Relaxed structures: AgAuN2O6

Hydrostatic pressure was applied to AgAuN2O6. The atoms and the lattice relaxed at each pressure.

AgAuN2O6 (P2), unstable to distortion according to a learned potential, relaxed in PBEsol (VASP):
{"group": "P2", "cell": {"a": 4.08, "b": 4.823, "c": 6.709, "beta": 93.31}, "sites": [["Ag", "1d", 0.5, 0.7944, 0.5], ["Au", "1a", 0, 0.2364, 0], ["N", "1b", 0, 0.3071, 0.5], ["N", "1c", 0.5, 0.6894, 0], ["O", "1b", 0, 0.5741, 0.5], ["O", "1c", 0.5, 0.414, 0], ["O", "2e", 0.2016, 0.1813, 0.6168], ["O", "2e", 0.3197, 0.811, 0.1163]]}

AgAuN2O6 (P2), at 4 GPa, relaxed in PBEsol (VASP):
{"group": "P2", "cell": {"a": 4.013, "b": 4.808, "c": 6.237, "beta": 91.07}, "sites": [["Ag", "1d", 0.5, 0.8089, 0.5], ["Au", "1a", 0, 0.1983, 0], ["N", "1b", 0, 0.3185, 0.5], ["N", "1c", 0.5, 0.6816, 0], ["O", "1b", 0, 0.5837, 0.5], ["O", "1c", 0.5, 0.4127, 0], ["O", "2e", 0.1903, 0.1896, 0.63], ["O", "2e", 0.3213, 0.8085, 0.1326]]}

AgAuN2O6 (P2), at 8 GPa, relaxed in PBEsol (VASP):
{"group": "P2", "cell": {"a": 3.971, "b": 4.762, "c": 6.057, "beta": 90.5}, "sites": [["Ag", "1d", 0.5, 0.8091, 0.5], ["Au", "1a", 0, 0.1955, 0], ["N", "1b", 0, 0.3201, 0.5], ["N", "1c", 0.5, 0.6806, 0], ["O", "1b", 0, 0.5871, 0.5], ["O", "1c", 0.5, 0.4104, 0], ["O", "2e", 0.1911, 0.1895, 0.6335], ["O", "2e", 0.3182, 0.8091, 0.1368]]}
